Crystal record: SnSi3SSe7 (P1)

This crystal was built from Ge4SSe7 (C2; itself made from GeSe2 by substitution) by replacing Ge by Sn, then replacing 75% of the Sn by Si in an ordered pattern.

Structure relaxed by r2SCAN in our DFT code. Also run on that structure: the hybrid HSE06 (our DFT code). Relaxed separately: PBE (our DFT code).

Computing times, on virtual CPUs of a shared Intel Xeon (Granite Rapids) server
Method | k-points | One run
r2SCAN (our DFT code) | 5×5×3 | 4.2 min on 4 CPUs
r2SCAN (VASP) | 5×5×3 | not given
PBE (our DFT code) | 5×5×3 | 4.6 min on 2 CPUs
r2SCAN+D3(BJ) (VASP) | 5×5×3 | not given
HSE06 (our DFT code) | 3×3×2 | 2.9 min on 8 CPUs
One run is the wall time to compute the 12-atom cell from scratch, at fixed geometry with those k-points, plus any analysis of its bands, orbitals and charges, which differs between methods.

The HSE06 k-mesh misses a band edge, which was reached by a step of 0.13 eV along the r2SCAN bands. The formation energy's elemental references include the S8 molecule.

Triclinic, P1 (No. 1), with a = 5.946 Å, b = 6.269 Å, c = 10.516 Å, α = 79.0°, β = 73.6°, γ = 61.7°
S (0.098, 0.468, 0.4882)
Si (0.005, 0.689, 0.9456), (0.626, 0.319, 0.0652), (0.486, 0.192, 0.4308)
Sn (0.124, 0.803, 0.5594)
Se (0.300, 0.738, 0.7663), (0.654, 0.131, 0.6116), (0.927, 0.393, 0.8951), (0.596, 0.007, 0.9989), (0.778, 0.263, 0.2524), (0.202, 0.615, 0.1186), (0.455, 0.883, 0.3679)

Band gap (eV): r2SCAN gives 2.27, HSE06 gives 2.89, PBE gives 1.82
Formation energy (eV/atom): r2SCAN gives −0.501, PBE gives −0.416
Volume per atom (Å³): r2SCAN gives 27.53, PBE gives 28.75
Harmonic-mean electron mass (m_e): r2SCAN gives 1.269, PBE gives 1.391

In r2SCAN the gap is indirect; the valence edge is mainly Se p; the conduction edge is mainly Se p and Sn s.

At 0 K, the machine-learned potential PET-MAD-S 1.6 finds no imaginary vibration in a supercell of 48 atoms.